Relaxed structures: Mg5SSe4

Biaxial strain was applied to Mg5SSe4 in the (001) plane. Positive strain is tensile. The atoms and the rest of the lattice relaxed, so that the only stress is the imposed one.

Mg5SSe4 (I4/mmm), relaxed in BLYP (SIESTA):
{"group": "I4/mmm", "cell": {"a": 3.927, "c": 27.715}, "sites": [["Mg", "2a", 0, 0, 0], ["Mg", "4e", 0, 0, 0.2002], ["Mg", "4e", 0, 0, 0.4043], ["S", "2b", 0, 0, 0.5], ["Se", "4e", 0, 0, 0.0982], ["Se", "4e", 0, 0, 0.3012]]}

Mg5SSe4 (I4/mmm), -1.5% biaxial strain in the (001) plane, relaxed in r2SCAN (our DFT code):
{"group": "I4/mmm", "cell": {"a": 3.779, "c": 27.332}, "sites": [["Mg", "2a", 0, 0, 0], ["Mg", "4e", 0, 0, 0.2002], ["Mg", "4e", 0, 0, 0.4042], ["S", "2b", 0, 0, 0.5], ["Se", "4e", 0, 0, 0.0984], ["Se", "4e", 0, 0, 0.3012]]}

Mg5SSe4 (I4/mmm), -1.5% biaxial strain in the (001) plane, relaxed in PBEsol (VASP):
{"group": "I4/mmm", "cell": {"a": 3.762, "c": 27.177}, "sites": [["Mg", "2a", 0, 0, 0], ["Mg", "4e", 0, 0, 0.2004], ["Mg", "4e", 0, 0, 0.4043], ["S", "2b", 0, 0, 0.5], ["Se", "4e", 0, 0, 0.0987], ["Se", "4e", 0, 0, 0.3013]]}

Mg5SSe4 (I4/mmm), -1.5% biaxial strain in the (001) plane, relaxed in BEEF-vdW (VASP):
{"group": "I4/mmm", "cell": {"a": 3.814, "c": 27.58}, "sites": [["Mg", "2a", 0, 0, 0], ["Mg", "4e", 0, 0, 0.2003], ["Mg", "4e", 0, 0, 0.4045], ["S", "2b", 0, 0, 0.5], ["Se", "4e", 0, 0, 0.0984], ["Se", "4e", 0, 0, 0.3013]]}

Mg5SSe4 (I4/mmm), -1.5% biaxial strain in the (001) plane, relaxed in BLYP (SIESTA):
{"group": "I4/mmm", "cell": {"a": 3.868, "c": 28.0}, "sites": [["Mg", "2a", 0, 0, 0], ["Mg", "4e", 0, 0, 0.2002], ["Mg", "4e", 0, 0, 0.4044], ["S", "2b", 0, 0, 0.5], ["Se", "4e", 0, 0, 0.0982], ["Se", "4e", 0, 0, 0.3011]]}

Mg5SSe4 (I4/mmm), -0.75% biaxial strain in the (001) plane, relaxed in r2SCAN (our DFT code):
{"group": "I4/mmm", "cell": {"a": 3.807, "c": 27.206}, "sites": [["Mg", "2a", 0, 0, 0], ["Mg", "4e", 0, 0, 0.2001], ["Mg", "4e", 0, 0, 0.4041], ["S", "2b", 0, 0, 0.5], ["Se", "4e", 0, 0, 0.0984], ["Se", "4e", 0, 0, 0.3012]]}

Mg5SSe4 (I4/mmm), -0.75% biaxial strain in the (001) plane, relaxed in PBEsol (VASP):
{"group": "I4/mmm", "cell": {"a": 3.79, "c": 27.064}, "sites": [["Mg", "2a", 0, 0, 0], ["Mg", "4e", 0, 0, 0.2003], ["Mg", "4e", 0, 0, 0.4042], ["S", "2b", 0, 0, 0.5], ["Se", "4e", 0, 0, 0.0987], ["Se", "4e", 0, 0, 0.3013]]}

Mg5SSe4 (I4/mmm), -0.75% biaxial strain in the (001) plane, relaxed in BEEF-vdW (VASP):
{"group": "I4/mmm", "cell": {"a": 3.843, "c": 27.451}, "sites": [["Mg", "2a", 0, 0, 0], ["Mg", "4e", 0, 0, 0.2002], ["Mg", "4e", 0, 0, 0.4044], ["S", "2b", 0, 0, 0.5], ["Se", "4e", 0, 0, 0.0984], ["Se", "4e", 0, 0, 0.3013]]}

Mg5SSe4 (I4/mmm), -0.75% biaxial strain in the (001) plane, relaxed in BLYP (SIESTA):
{"group": "I4/mmm", "cell": {"a": 3.898, "c": 27.854}, "sites": [["Mg", "2a", 0, 0, 0], ["Mg", "4e", 0, 0, 0.2002], ["Mg", "4e", 0, 0, 0.4044], ["S", "2b", 0, 0, 0.5], ["Se", "4e", 0, 0, 0.0982], ["Se", "4e", 0, 0, 0.3011]]}

Mg5SSe4 (I4/mmm), +0.75% biaxial strain in the (001) plane, relaxed in r2SCAN (our DFT code):
{"group": "I4/mmm", "cell": {"a": 3.865, "c": 26.964}, "sites": [["Mg", "2a", 0, 0, 0], ["Mg", "4e", 0, 0, 0.2001], ["Mg", "4e", 0, 0, 0.404], ["S", "2b", 0, 0, 0.5], ["Se", "4e", 0, 0, 0.0985], ["Se", "4e", 0, 0, 0.3012]]}

Mg5SSe4 (I4/mmm), +0.75% biaxial strain in the (001) plane, relaxed in PBEsol (VASP):
{"group": "I4/mmm", "cell": {"a": 3.848, "c": 26.846}, "sites": [["Mg", "2a", 0, 0, 0], ["Mg", "4e", 0, 0, 0.2002], ["Mg", "4e", 0, 0, 0.4041], ["S", "2b", 0, 0, 0.5], ["Se", "4e", 0, 0, 0.0987], ["Se", "4e", 0, 0, 0.3013]]}

Mg5SSe4 (I4/mmm), +0.75% biaxial strain in the (001) plane, relaxed in BEEF-vdW (VASP):
{"group": "I4/mmm", "cell": {"a": 3.901, "c": 27.207}, "sites": [["Mg", "2a", 0, 0, 0], ["Mg", "4e", 0, 0, 0.2001], ["Mg", "4e", 0, 0, 0.4043], ["S", "2b", 0, 0, 0.5], ["Se", "4e", 0, 0, 0.0984], ["Se", "4e", 0, 0, 0.3013]]}

Mg5SSe4 (I4/mmm), +0.75% biaxial strain in the (001) plane, relaxed in BLYP (SIESTA):
{"group": "I4/mmm", "cell": {"a": 3.957, "c": 27.58}, "sites": [["Mg", "2a", 0, 0, 0], ["Mg", "4e", 0, 0, 0.2002], ["Mg", "4e", 0, 0, 0.4043], ["S", "2b", 0, 0, 0.5], ["Se", "4e", 0, 0, 0.0983], ["Se", "4e", 0, 0, 0.3012]]}

Mg5SSe4 (I4/mmm), +1.5% biaxial strain in the (001) plane, relaxed in r2SCAN (our DFT code):
{"group": "I4/mmm", "cell": {"a": 3.894, "c": 26.849}, "sites": [["Mg", "2a", 0, 0, 0], ["Mg", "4e", 0, 0, 0.2001], ["Mg", "4e", 0, 0, 0.404], ["S", "2b", 0, 0, 0.5], ["Se", "4e", 0, 0, 0.0985], ["Se", "4e", 0, 0, 0.3012]]}

Mg5SSe4 (I4/mmm), +1.5% biaxial strain in the (001) plane, relaxed in PBEsol (VASP):
{"group": "I4/mmm", "cell": {"a": 3.876, "c": 26.741}, "sites": [["Mg", "2a", 0, 0, 0], ["Mg", "4e", 0, 0, 0.2002], ["Mg", "4e", 0, 0, 0.404], ["S", "2b", 0, 0, 0.5], ["Se", "4e", 0, 0, 0.0987], ["Se", "4e", 0, 0, 0.3013]]}

Mg5SSe4 (I4/mmm), +1.5% biaxial strain in the (001) plane, relaxed in BEEF-vdW (VASP):
{"group": "I4/mmm", "cell": {"a": 3.931, "c": 27.092}, "sites": [["Mg", "2a", 0, 0, 0], ["Mg", "4e", 0, 0, 0.2001], ["Mg", "4e", 0, 0, 0.4043], ["S", "2b", 0, 0, 0.5], ["Se", "4e", 0, 0, 0.0985], ["Se", "4e", 0, 0, 0.3013]]}

Mg5SSe4 (I4/mmm), +1.5% biaxial strain in the (001) plane, relaxed in BLYP (SIESTA):
{"group": "I4/mmm", "cell": {"a": 3.986, "c": 27.452}, "sites": [["Mg", "2a", 0, 0, 0], ["Mg", "4e", 0, 0, 0.2001], ["Mg", "4e", 0, 0, 0.4042], ["S", "2b", 0, 0, 0.5], ["Se", "4e", 0, 0, 0.0984], ["Se", "4e", 0, 0, 0.3012]]}

Mg5SSe4 (I4/mmm), +1.5% biaxial strain in the (001) plane, other dimensions held, relaxed in r2SCAN (our DFT code):
{"group": "I4/mmm", "cell": {"a": 3.894, "c": 27.084}, "sites": [["Mg", "2a", 0, 0, 0], ["Mg", "4e", 0, 0, 0.2001], ["Mg", "4e", 0, 0, 0.4041], ["S", "2b", 0, 0, 0.5], ["Se", "4e", 0, 0, 0.0984], ["Se", "4e", 0, 0, 0.3012]]}

Mg5SSe4 (I4/mmm), +1.5% biaxial strain in the (001) plane, other dimensions held, relaxed in PBEsol (VASP):
{"group": "I4/mmm", "cell": {"a": 3.876, "c": 26.954}, "sites": [["Mg", "2a", 0, 0, 0], ["Mg", "4e", 0, 0, 0.2002], ["Mg", "4e", 0, 0, 0.4042], ["S", "2b", 0, 0, 0.5], ["Se", "4e", 0, 0, 0.0986], ["Se", "4e", 0, 0, 0.3013]]}

Mg5SSe4 (I4/mmm), +1.5% biaxial strain in the (001) plane, other dimensions held, relaxed in BEEF-vdW (VASP):
{"group": "I4/mmm", "cell": {"a": 3.931, "c": 27.328}, "sites": [["Mg", "2a", 0, 0, 0], ["Mg", "4e", 0, 0, 0.2001], ["Mg", "4e", 0, 0, 0.4044], ["S", "2b", 0, 0, 0.5], ["Se", "4e", 0, 0, 0.0983], ["Se", "4e", 0, 0, 0.3013]]}

Mg5SSe4 (I4/mmm), +1.5% biaxial strain in the (001) plane, other dimensions held, relaxed in BLYP (SIESTA):
{"group": "I4/mmm", "cell": {"a": 3.986, "c": 27.717}, "sites": [["Mg", "2a", 0, 0, 0], ["Mg", "4e", 0, 0, 0.2001], ["Mg", "4e", 0, 0, 0.4043], ["S", "2b", 0, 0, 0.5], ["Se", "4e", 0, 0, 0.0982], ["Se", "4e", 0, 0, 0.3012]]}
